Relaxed structures: SrV4O10

In SrV4O10, one V atom in 8 (site 3 of 4) was replaced by Ni, Ru or Pt. All runs used one cell of 30 atoms, in which the atoms and the lattice relaxed.

SrV4O10 (P-1), spin-polarized, relaxed in r2SCAN:
{"group": "P-1", "cell": {"a": 6.114, "b": 7.328, "c": 8.968, "alpha": 89.86, "beta": 87.73, "gamma": 72.61}, "sites": [["O", "2i", 0.0775, 0.4901, 0.8427], ["O", "2i", 0.0846, 0.9669, 0.8447], ["O", "2i", 0.1603, 0.9632, 0.3966], ["O", "2i", 0.1695, 0.4552, 0.4054], ["O", "2i", 0.1972, 0.1966, 0.6424], ["O", "2i", 0.2014, 0.7028, 0.6305], ["O", "2i", 0.4371, 0.3659, 0.161], ["O", "2i", 0.4527, 0.9142, 0.155], ["O", "2i", 0.4683, 0.88, 0.605], ["O", "2i", 0.4694, 0.3849, 0.6287], ["Sr", "2i", 0.1817, 0.2065, 0.0191], ["V", "2i", 0.1207, 0.966, 0.6614], ["V", "2i", 0.1285, 0.4709, 0.6607], ["V", "2i", 0.4612, 0.3814, 0.3378], ["V", "2i", 0.4718, 0.8863, 0.3366]]}

SrV4O10 (P-1), spin-polarized, relaxed in PBEsol:
{"group": "P-1", "cell": {"a": 6.078, "b": 7.297, "c": 8.936, "alpha": 89.9, "beta": 87.59, "gamma": 72.66}, "sites": [["O", "2i", 0.0768, 0.4874, 0.8443], ["O", "2i", 0.0829, 0.9702, 0.845], ["O", "2i", 0.1651, 0.9609, 0.3977], ["O", "2i", 0.1665, 0.4568, 0.4031], ["O", "2i", 0.1982, 0.1993, 0.6386], ["O", "2i", 0.2008, 0.6999, 0.631], ["O", "2i", 0.439, 0.3655, 0.1582], ["O", "2i", 0.4543, 0.9122, 0.1546], ["O", "2i", 0.4683, 0.8821, 0.6074], ["O", "2i", 0.4703, 0.3825, 0.6273], ["Sr", "2i", 0.1814, 0.2061, 0.0209], ["V", "2i", 0.1242, 0.9661, 0.6606], ["V", "2i", 0.1256, 0.4702, 0.6607], ["V", "2i", 0.4645, 0.3812, 0.336], ["V", "2i", 0.4687, 0.8857, 0.3373]]}

SrV4O10 (P-1), spin-polarized, relaxed in r2SCANh:
{"group": "P-1", "cell": {"a": 6.137, "b": 7.31, "c": 8.932, "alpha": 89.88, "beta": 87.73, "gamma": 72.62}, "sites": [["O", "2i", 0.0753, 0.494, 0.8419], ["O", "2i", 0.0835, 0.9641, 0.8443], ["O", "2i", 0.1554, 0.966, 0.3963], ["O", "2i", 0.1752, 0.4528, 0.4094], ["O", "2i", 0.1976, 0.1929, 0.6462], ["O", "2i", 0.2041, 0.7058, 0.629], ["O", "2i", 0.4347, 0.3632, 0.1637], ["O", "2i", 0.4509, 0.919, 0.1551], ["O", "2i", 0.4698, 0.8773, 0.6017], ["O", "2i", 0.4702, 0.3879, 0.6332], ["Sr", "2i", 0.1817, 0.2066, 0.0157], ["V", "2i", 0.118, 0.9656, 0.6614], ["V", "2i", 0.134, 0.4711, 0.6608], ["V", "2i", 0.4573, 0.3807, 0.3398], ["V", "2i", 0.4745, 0.8873, 0.3358]]}

SrV4O10 (P-1), spin-polarized, relaxed in HSE06:
{"group": "P-1", "cell": {"a": 6.145, "b": 7.302, "c": 9.015, "alpha": 89.77, "beta": 87.47, "gamma": 72.6}, "sites": [["O", "2i", 0.0723, 0.4922, 0.8405], ["O", "2i", 0.0813, 0.9663, 0.8438], ["O", "2i", 0.1539, 0.9661, 0.394], ["O", "2i", 0.1778, 0.453, 0.4099], ["O", "2i", 0.1978, 0.1918, 0.6458], ["O", "2i", 0.2033, 0.7067, 0.6314], ["O", "2i", 0.4344, 0.3626, 0.1659], ["O", "2i", 0.4536, 0.9196, 0.1564], ["O", "2i", 0.4685, 0.3887, 0.636], ["O", "2i", 0.4685, 0.8768, 0.6021], ["Sr", "2i", 0.183, 0.2069, 0.0161], ["V", "2i", 0.1162, 0.9661, 0.6633], ["V", "2i", 0.134, 0.4707, 0.6617], ["V", "2i", 0.457, 0.3807, 0.3394], ["V", "2i", 0.4761, 0.8878, 0.335]]}

Ni substituting for V (site 3 of 4) in SrV4O10 (P-1), 1 in 8, spin-polarized, relaxed in r2SCAN:
30
Lattice="6.1073 -0.0166 -0.0022 2.17 6.9735 0.0003 0.3265 -0.0871 8.9991" pbc="T T T"
Sr 1.622 1.464 0.186
O 3.497 2.533 1.34
O 5.684 0.232 1.41
O 6.808 3.53 1.425
O 4.793 6.297 1.408
V 5.537 0.272 3.041
V 4.874 6.116 3.036
Ni 3.792 2.616 3.105
V 6.657 3.685 3.058
O 6.813 5.533 3.182
O 5.718 2.02 3.319
O 4.741 4.352 3.353
O 3.647 0.674 3.531
O 3.228 6.687 3.548
O 2.041 3.182 3.669
O 5.414 0.191 5.417
O 6.416 3.735 5.384
O 4.956 6.071 5.493
O 3.887 2.62 5.609
O 2.94 4.844 5.667
O 1.838 1.301 5.777
V 2.005 3.217 5.943
V 3.692 0.723 5.967
V 4.83 4.24 5.968
V 3.044 6.67 5.977
O 3.828 0.519 7.59
O 1.808 3.34 7.576
O 5.052 4.312 7.557
O 2.877 6.66 7.614
Sr 7.018 5.41 8.808

Ni substituting for V (site 3 of 4) in SrV4O10 (P-1), 1 in 8, spin-polarized, relaxed in PBEsol (doubtful: this method may have relaxed the cell to another structure than the given one):
30
Lattice="6.0756 -0.0319 0.0558 2.1411 6.9063 0.0071 0.4106 -0.105 9.0132" pbc="T T T"
Sr 1.571 1.437 0.261
O 3.59 2.355 1.178
O 5.722 0.11 1.488
O 6.848 3.559 1.495
O 4.791 6.218 1.476
Ni 3.656 2.681 2.835
V 5.535 0.255 3.121
V 6.654 3.635 3.136
V 4.873 6.038 3.11
O 5.928 1.915 3.373
O 4.745 4.195 3.382
O 6.755 5.468 3.371
O 3.676 0.736 3.518
O 3.233 6.51 3.641
O 2.114 3.22 3.729
O 5.389 0.197 5.478
O 6.426 3.653 5.487
O 4.973 6.004 5.506
O 1.869 1.303 5.71
O 2.932 4.765 5.749
O 3.922 2.564 5.79
V 3.729 0.713 5.987
V 2.007 3.16 5.971
V 3.07 6.604 5.962
V 4.822 4.192 6.052
O 3.797 0.464 7.606
O 1.773 3.242 7.604
O 5.07 4.33 7.635
O 2.891 6.658 7.602
Sr 7.05 5.362 8.89

Ni substituting for V (site 3 of 4) in SrV4O10 (P-1), 1 in 8, spin-polarized, relaxed in r2SCANh:
30
Lattice="6.124 -0.0199 -0.0029 2.1721 6.9683 -0.002 0.3264 -0.0899 8.9446" pbc="T T T"
Sr 1.62 1.463 0.156
O 3.488 2.513 1.337
O 5.692 0.248 1.408
O 6.827 3.508 1.42
O 4.816 6.31 1.398
V 5.567 0.289 3.03
V 6.673 3.699 3.038
V 4.891 6.112 3.013
Ni 3.793 2.611 3.141
O 6.834 5.523 3.133
O 5.747 2.006 3.307
O 4.759 4.36 3.302
O 3.672 0.651 3.539
O 3.247 6.682 3.503
O 2.016 3.19 3.672
O 6.389 3.743 5.339
O 5.463 0.168 5.366
O 4.96 6.043 5.459
O 3.893 2.633 5.563
O 2.952 4.855 5.624
O 1.84 1.272 5.765
V 3.685 0.713 5.925
V 2.025 3.209 5.901
V 4.847 4.234 5.926
V 3.039 6.654 5.938
O 3.849 0.5 7.538
O 1.802 3.35 7.523
O 5.053 4.3 7.506
O 2.868 6.639 7.564
Sr 7.033 5.399 8.763

Ni substituting for V (site 3 of 4) in SrV4O10 (P-1), 1 in 8, spin-polarized, relaxed in HSE06:
30
Lattice="6.1225 -0.0191 0.0117 2.1725 6.9573 0.0044 0.348 -0.0882 9.065" pbc="T T T"
Sr 1.629 1.47 0.156
O 3.484 2.499 1.348
O 4.847 6.307 1.443
O 5.711 0.223 1.452
O 6.871 3.527 1.474
V 4.916 6.109 3.05
V 5.591 0.277 3.065
V 6.688 3.691 3.084
Ni 3.799 2.61 3.166
O 6.846 5.519 3.202
O 5.761 1.998 3.331
O 4.785 4.361 3.33
O 3.264 6.668 3.532
O 3.693 0.642 3.586
O 2.013 3.197 3.735
O 6.376 3.737 5.442
O 5.484 0.174 5.464
O 4.959 6.031 5.564
O 3.892 2.636 5.691
O 2.954 4.856 5.733
O 1.849 1.265 5.848
V 3.686 0.709 6.027
V 2.033 3.203 6.002
V 4.856 4.23 6.039
V 3.041 6.65 6.044
O 3.847 0.49 7.634
O 1.793 3.333 7.617
O 5.066 4.301 7.612
O 2.866 6.649 7.663
Sr 7.044 5.388 8.883

Ru substituting for V (site 3 of 4) in SrV4O10 (P-1), 1 in 8, spin-polarized, relaxed in r2SCAN:
30
Lattice="6.1393 -0.0059 -0.0116 2.1935 7.0523 -0.0174 0.3167 -0.1056 8.9426" pbc="T T T"
Sr 1.616 1.476 0.198
O 6.821 3.587 1.331
O 4.825 6.403 1.324
O 5.735 0.203 1.362
O 3.519 2.515 1.463
V 5.551 0.184 2.996
V 6.651 3.721 2.963
V 4.894 6.204 2.955
O 6.809 5.576 3.133
Ru 3.846 2.627 3.187
O 5.748 2.075 3.275
O 4.764 4.382 3.332
O 3.277 6.713 3.501
O 3.655 0.675 3.552
O 2.025 3.227 3.616
O 5.448 0.187 5.36
O 6.465 3.792 5.383
O 3.912 2.656 5.455
O 4.99 6.14 5.49
O 2.958 4.89 5.639
O 1.852 1.322 5.725
V 3.702 0.731 5.906
V 1.995 3.258 5.886
V 4.848 4.31 5.936
V 3.075 6.746 5.899
O 3.861 0.582 7.533
O 1.865 3.351 7.524
O 5.052 4.33 7.528
O 2.912 6.755 7.535
Sr 7.072 5.494 8.718

Ru substituting for V (site 3 of 4) in SrV4O10 (P-1), 1 in 8, spin-polarized, relaxed in PBEsol:
30
Lattice="6.11 -0.0059 -0.0079 2.183 7.0276 -0.0159 0.3205 -0.1051 8.9039" pbc="T T T"
Sr 1.608 1.473 0.202
O 6.787 3.581 1.321
O 4.809 6.383 1.307
O 5.715 0.191 1.351
O 3.496 2.497 1.46
V 4.886 6.181 2.94
V 5.533 0.178 2.991
V 6.615 3.706 2.959
O 6.777 5.568 3.14
Ru 3.832 2.617 3.187
O 5.726 2.051 3.265
O 4.739 4.358 3.34
O 3.631 0.684 3.543
O 3.244 6.689 3.497
O 2.033 3.216 3.592
O 5.391 0.198 5.358
O 3.904 2.63 5.423
O 6.453 3.77 5.356
O 4.973 6.133 5.465
O 2.944 4.855 5.613
O 1.852 1.338 5.679
V 3.704 0.726 5.871
V 1.977 3.244 5.858
V 4.815 4.296 5.909
V 3.08 6.725 5.873
O 3.833 0.59 7.504
O 1.851 3.332 7.502
O 5.042 4.323 7.502
O 2.909 6.738 7.513
Sr 7.044 5.476 8.677

Ru substituting for V (site 3 of 4) in SrV4O10 (P-1), 1 in 8, spin-polarized, relaxed in r2SCANh:
30
Lattice="6.1626 -0.0148 -0.0102 2.1915 7.0349 -0.0211 0.3201 -0.1113 8.8951" pbc="T T T"
Sr 1.616 1.47 0.183
O 6.862 3.563 1.337
O 4.834 6.384 1.322
O 5.76 0.202 1.361
O 3.508 2.495 1.459
V 4.88 6.181 2.942
V 5.543 0.188 2.984
V 6.679 3.709 2.957
O 6.819 5.536 3.111
Ru 3.852 2.617 3.167
O 5.748 2.097 3.254
O 4.762 4.382 3.269
O 3.664 0.652 3.535
O 3.327 6.698 3.477
O 2.004 3.206 3.623
O 5.506 0.17 5.3
O 6.436 3.79 5.342
O 3.928 2.662 5.443
O 5.011 6.092 5.468
O 2.979 4.895 5.591
O 1.869 1.279 5.715
V 3.709 0.716 5.882
V 2.037 3.237 5.853
V 4.888 4.292 5.901
V 3.071 6.716 5.855
O 3.894 0.553 7.496
O 1.861 3.351 7.477
O 5.065 4.31 7.485
O 2.897 6.724 7.479
Sr 7.103 5.467 8.689

Ru substituting for V (site 3 of 4) in SrV4O10 (P-1), 1 in 8, spin-polarized, relaxed in HSE06:
30
Lattice="6.1704 -0.0188 -0.004 2.1897 7.0261 -0.0217 0.3297 -0.1148 8.9673" pbc="T T T"
Sr 1.639 1.474 0.191
O 4.85 6.374 1.345
O 5.77 0.185 1.384
O 6.897 3.563 1.367
O 3.506 2.485 1.503
V 5.549 0.183 3.001
V 6.697 3.702 2.978
V 4.883 6.168 2.958
O 6.83 5.518 3.142
Ru 3.857 2.611 3.203
O 5.751 2.1 3.265
O 4.775 4.378 3.272
O 3.349 6.682 3.481
O 3.678 0.638 3.56
O 1.992 3.204 3.659
O 5.533 0.163 5.347
O 6.428 3.782 5.407
O 3.929 2.66 5.49
O 5.011 6.076 5.533
O 2.982 4.891 5.654
O 1.879 1.266 5.761
V 3.715 0.709 5.933
V 2.044 3.227 5.907
V 3.071 6.706 5.916
V 4.897 4.281 5.963
O 3.904 0.55 7.541
O 1.858 3.332 7.526
O 5.068 4.296 7.541
O 2.89 6.73 7.53
Sr 7.115 5.453 8.764

Pt substituting for V (site 3 of 4) in SrV4O10 (P-1), 1 in 8, spin-polarized, relaxed in r2SCAN:
30
Lattice="6.119 -0.0217 -0.0286 2.1682 7.0442 -0.0417 0.291 -0.1291 9.0731" pbc="T T T"
Sr 1.743 1.535 0.239
O 6.817 3.601 1.33
O 4.764 6.345 1.299
O 5.729 0.135 1.364
O 3.508 2.431 1.462
V 6.614 3.715 2.946
V 4.812 6.166 2.922
V 5.515 0.155 2.98
O 6.745 5.541 3.144
O 5.702 2.053 3.266
Pt 3.808 2.589 3.339
O 4.715 4.35 3.31
O 3.225 6.692 3.494
O 3.613 0.633 3.573
O 1.961 3.186 3.683
O 5.409 0.166 5.418
O 6.405 3.776 5.457
O 4.932 6.118 5.548
O 3.889 2.639 5.564
O 2.913 4.867 5.699
O 1.831 1.307 5.795
V 3.679 0.701 5.995
V 1.95 3.241 5.981
V 4.806 4.302 6.025
V 3.026 6.732 5.975
O 3.845 0.544 7.615
O 1.827 3.337 7.615
O 5.006 4.337 7.616
O 2.864 6.745 7.603
Sr 7.02 5.46 8.787

Pt substituting for V (site 3 of 4) in SrV4O10 (P-1), 1 in 8, spin-polarized, relaxed in PBEsol:
30
Lattice="6.0954 -0.0222 -0.0282 2.1593 7.0189 -0.041 0.2903 -0.1281 9.0428" pbc="T T T"
Sr 1.749 1.538 0.239
O 6.798 3.596 1.315
O 4.753 6.326 1.278
O 5.71 0.119 1.352
O 3.481 2.415 1.465
V 6.581 3.7 2.934
V 4.804 6.143 2.903
V 5.501 0.148 2.971
O 6.719 5.533 3.145
O 5.677 2.031 3.249
Pt 3.787 2.578 3.339
O 4.697 4.332 3.305
O 3.195 6.671 3.487
O 3.595 0.63 3.569
O 1.956 3.175 3.671
O 5.359 0.175 5.421
O 6.395 3.753 5.443
O 3.881 2.614 5.53
O 4.914 6.11 5.534
O 2.898 4.832 5.678
O 1.83 1.323 5.76
V 3.681 0.695 5.962
V 1.927 3.23 5.959
V 4.771 4.287 6.01
V 3.029 6.71 5.959
O 3.825 0.554 7.589
O 1.817 3.323 7.601
O 4.99 4.324 7.602
O 2.86 6.724 7.59
Sr 6.994 5.442 8.746

Pt substituting for V (site 3 of 4) in SrV4O10 (P-1), 1 in 8, spin-polarized, relaxed in r2SCANh:
30
Lattice="6.1339 -0.0273 -0.0242 2.167 7.0294 -0.0456 0.2981 -0.1364 9.0217" pbc="T T T"
Sr 1.738 1.53 0.235
O 6.839 3.588 1.342
O 4.767 6.329 1.307
O 5.746 0.129 1.368
O 3.508 2.415 1.453
V 6.633 3.702 2.946
V 4.801 6.147 2.919
V 5.502 0.158 2.973
O 6.745 5.51 3.138
O 5.703 2.069 3.249
Pt 3.814 2.582 3.32
O 4.708 4.343 3.264
O 3.269 6.666 3.472
O 3.617 0.626 3.558
O 1.957 3.169 3.673
O 5.461 0.153 5.353
O 6.38 3.775 5.404
O 4.951 6.077 5.513
O 3.904 2.645 5.556
O 2.933 4.872 5.652
O 1.847 1.267 5.772
V 1.994 3.221 5.946
V 3.023 6.705 5.922
V 3.683 0.69 5.969
V 4.844 4.288 5.98
O 2.853 6.722 7.538
O 3.867 0.513 7.576
O 1.824 3.332 7.566
O 5.026 4.327 7.562
Sr 7.047 5.437 8.753

Pt substituting for V (site 3 of 4) in SrV4O10 (P-1), 1 in 8, spin-polarized, relaxed in HSE06:
30
Lattice="6.1354 -0.0295 -0.0241 2.1649 7.0171 -0.0451 0.2987 -0.1353 9.1196" pbc="T T T"
Sr 1.784 1.55 0.25
O 4.768 6.311 1.334
O 5.733 0.116 1.38
O 6.851 3.586 1.369
O 3.512 2.42 1.494
V 4.796 6.134 2.94
V 5.491 0.156 2.978
V 6.638 3.694 2.966
O 6.741 5.492 3.17
O 5.695 2.072 3.27
O 4.71 4.337 3.285
Pt 3.811 2.579 3.362
O 3.279 6.647 3.477
O 3.62 0.619 3.578
O 1.948 3.17 3.704
O 5.473 0.147 5.426
O 6.368 3.766 5.484
O 3.896 2.642 5.608
O 4.946 6.063 5.599
O 2.932 4.868 5.73
O 1.849 1.257 5.841
V 3.681 0.687 6.045
V 1.998 3.212 6.023
V 3.015 6.694 6.008
V 4.847 4.278 6.054
O 3.869 0.52 7.648
O 1.828 3.32 7.638
O 5.024 4.306 7.63
O 2.84 6.716 7.614
Sr 7.041 5.423 8.849
